Relaxed structures: AlPSiS

In AlPSiS, every Si atom was replaced by Ge or Sn. Each began in the structure of AlPSiS, and the atoms and the lattice relaxed within its symmetry.

AlPSiS (P3m1), relaxed in rVV10 (VASP):
{"group": "P3m1", "cell": {"a": 3.598, "c": 7.734}, "sites": [["Al", "1a", 0, 0, 0.9793], ["P", "1b", "1/3", "2/3", 0.4273], ["S", "1c", "2/3", "1/3", 0.846], ["Si", "1a", 0, 0, 0.2967]]}

AlPSiS (P3m1), relaxed in LDA (our DFT code):
{"group": "P3m1", "cell": {"a": 3.516, "c": 7.668}, "sites": [["Al", "1a", 0, 0, 0.9802], ["P", "1b", "1/3", "2/3", 0.4286], ["S", "1c", "2/3", "1/3", 0.8439], ["Si", "1a", 0, 0, 0.2966]]}

AlPSiS (P3m1), relaxed in vdW-DF3-opt1 (Quantum ESPRESSO):
{"group": "P3m1", "cell": {"a": 3.562, "c": 7.722}, "sites": [["Al", "1a", 0, 0, 0.9795], ["P", "1b", "1/3", "2/3", 0.4294], ["S", "1c", "2/3", "1/3", 0.8435], ["Si", "1a", 0, 0, 0.297]]}

AlPSiS (P3m1), relaxed in r2SCAN+rVV10 (our DFT code):
{"group": "P3m1", "cell": {"a": 3.554, "c": 7.82}, "sites": [["Al", "1a", 0, 0, 0.9821], ["P", "1b", "1/3", "2/3", 0.4219], ["S", "1c", "2/3", "1/3", 0.8512], ["Si", "1a", 0, 0, 0.2941]]}

AlPSiS (P3m1), relaxed in optB88-vdW (CP2K):
{"group": "P3m1", "cell": {"a": 3.577, "c": 7.748}, "sites": [["Al", "1a", 0, 0, 0.9805], ["P", "1b", "1/3", "2/3", 0.4256], ["S", "1c", "2/3", "1/3", 0.8479], ["Si", "1a", 0, 0, 0.2953]]}

AlPGeS (P3m1), relaxed in rVV10 (VASP):
{"group": "P3m1", "cell": {"a": 3.67, "c": 7.724}, "sites": [["Al", "1a", 0, 0, 0.9724], ["Ge", "1a", 0, 0, 0.2956], ["P", "1b", "1/3", "2/3", 0.4367], ["S", "1c", "2/3", "1/3", 0.8446]]}

AlPGeS (P3m1), relaxed in LDA (our DFT code):
{"group": "P3m1", "cell": {"a": 3.576, "c": 7.604}, "sites": [["Al", "1a", 0, 0, 0.9741], ["Ge", "1a", 0, 0, 0.2958], ["P", "1b", "1/3", "2/3", 0.4375], ["S", "1c", "2/3", "1/3", 0.8418]]}

AlPGeS (P3m1), relaxed in vdW-DF3-opt1 (Quantum ESPRESSO):
{"group": "P3m1", "cell": {"a": 3.62, "c": 7.681}, "sites": [["Al", "1a", 0, 0, 0.9742], ["Ge", "1a", 0, 0, 0.2957], ["P", "1b", "1/3", "2/3", 0.4372], ["S", "1c", "2/3", "1/3", 0.8423]]}

AlPGeS (P3m1), relaxed in r2SCAN+rVV10 (our DFT code):
{"group": "P3m1", "cell": {"a": 3.61, "c": 7.803}, "sites": [["Al", "1a", 0, 0, 0.9768], ["Ge", "1a", 0, 0, 0.2925], ["P", "1b", "1/3", "2/3", 0.4296], ["S", "1c", "2/3", "1/3", 0.8504]]}

AlPGeS (P3m1), relaxed in optB88-vdW (CP2K):
{"group": "P3m1", "cell": {"a": 3.654, "c": 7.743}, "sites": [["Al", "1a", 0, 0, 0.9734], ["Ge", "1a", 0, 0, 0.294], ["P", "1b", "1/3", "2/3", 0.4352], ["S", "1c", "2/3", "1/3", 0.8467]]}

AlPSnS (P3m1), relaxed in rVV10 (VASP):
{"group": "P3m1", "cell": {"a": 3.841, "c": 7.831}, "sites": [["Al", "1a", 0, 0, 0.9539], ["P", "1b", "1/3", "2/3", 0.457], ["S", "1c", "2/3", "1/3", 0.8393], ["Sn", "1a", 0, 0, 0.2992]]}

AlPSnS (P3m1), relaxed in LDA (our DFT code):
{"group": "P3m1", "cell": {"a": 3.745, "c": 7.618}, "sites": [["Al", "1a", 0, 0, 0.9534], ["P", "1b", "1/3", "2/3", 0.4615], ["S", "1c", "2/3", "1/3", 0.834], ["Sn", "1a", 0, 0, 0.3004]]}

AlPSnS (P3m1), relaxed in vdW-DF3-opt1 (Quantum ESPRESSO):
{"group": "P3m1", "cell": {"a": 3.793, "c": 7.764}, "sites": [["Al", "1a", 0, 0, 0.9545], ["P", "1b", "1/3", "2/3", 0.4593], ["S", "1c", "2/3", "1/3", 0.8363], ["Sn", "1a", 0, 0, 0.2993]]}

AlPSnS (P3m1), relaxed in r2SCAN+rVV10 (our DFT code):
{"group": "P3m1", "cell": {"a": 3.775, "c": 7.922}, "sites": [["Al", "1a", 0, 0, 0.9586], ["P", "1b", "1/3", "2/3", 0.4499], ["S", "1c", "2/3", "1/3", 0.8454], ["Sn", "1a", 0, 0, 0.2955]]}

AlPSnS (P3m1), relaxed in optB88-vdW (CP2K):
{"group": "P3m1", "cell": {"a": 3.834, "c": 7.848}, "sites": [["Al", "1a", 0, 0, 0.955], ["P", "1b", "1/3", "2/3", 0.4547], ["S", "1c", "2/3", "1/3", 0.8419], ["Sn", "1a", 0, 0, 0.2977]]}

AlPGeS (P3m1), held on the lattice of AlPSiS, relaxed in rVV10 (VASP):
{"group": "P3m1", "cell": {"a": 3.598, "c": 7.734}, "sites": [["Al", "1a", 0, 0, 0.9734], ["Ge", "1a", 0, 0, 0.2956], ["P", "1b", "1/3", "2/3", 0.4393], ["S", "1c", "2/3", "1/3", 0.841]]}

AlPGeS (P3m1), held on the lattice of AlPSiS, relaxed in LDA (our DFT code):
{"group": "P3m1", "cell": {"a": 3.516, "c": 7.668}, "sites": [["Al", "1a", 0, 0, 0.9759], ["Ge", "1a", 0, 0, 0.2949], ["P", "1b", "1/3", "2/3", 0.4383], ["S", "1c", "2/3", "1/3", 0.8402]]}

AlPGeS (P3m1), held on the lattice of AlPSiS, relaxed in vdW-DF3-opt1 (Quantum ESPRESSO):
{"group": "P3m1", "cell": {"a": 3.562, "c": 7.722}, "sites": [["Al", "1a", 0, 0, 0.9756], ["Ge", "1a", 0, 0, 0.2951], ["P", "1b", "1/3", "2/3", 0.4384], ["S", "1c", "2/3", "1/3", 0.8403]]}

AlPGeS (P3m1), held on the lattice of AlPSiS, relaxed in r2SCAN+rVV10 (our DFT code):
{"group": "P3m1", "cell": {"a": 3.554, "c": 7.819}, "sites": [["Al", "1a", 0, 0, 0.9776], ["Ge", "1a", 0, 0, 0.2925], ["P", "1b", "1/3", "2/3", 0.4317], ["S", "1c", "2/3", "1/3", 0.8475]]}

AlPGeS (P3m1), held on the lattice of AlPSiS, relaxed in optB88-vdW (CP2K):
{"group": "P3m1", "cell": {"a": 3.577, "c": 7.748}, "sites": [["Al", "1a", 0, 0, 0.9743], ["Ge", "1a", 0, 0, 0.2942], ["P", "1b", "1/3", "2/3", 0.4383], ["S", "1c", "2/3", "1/3", 0.8425]]}
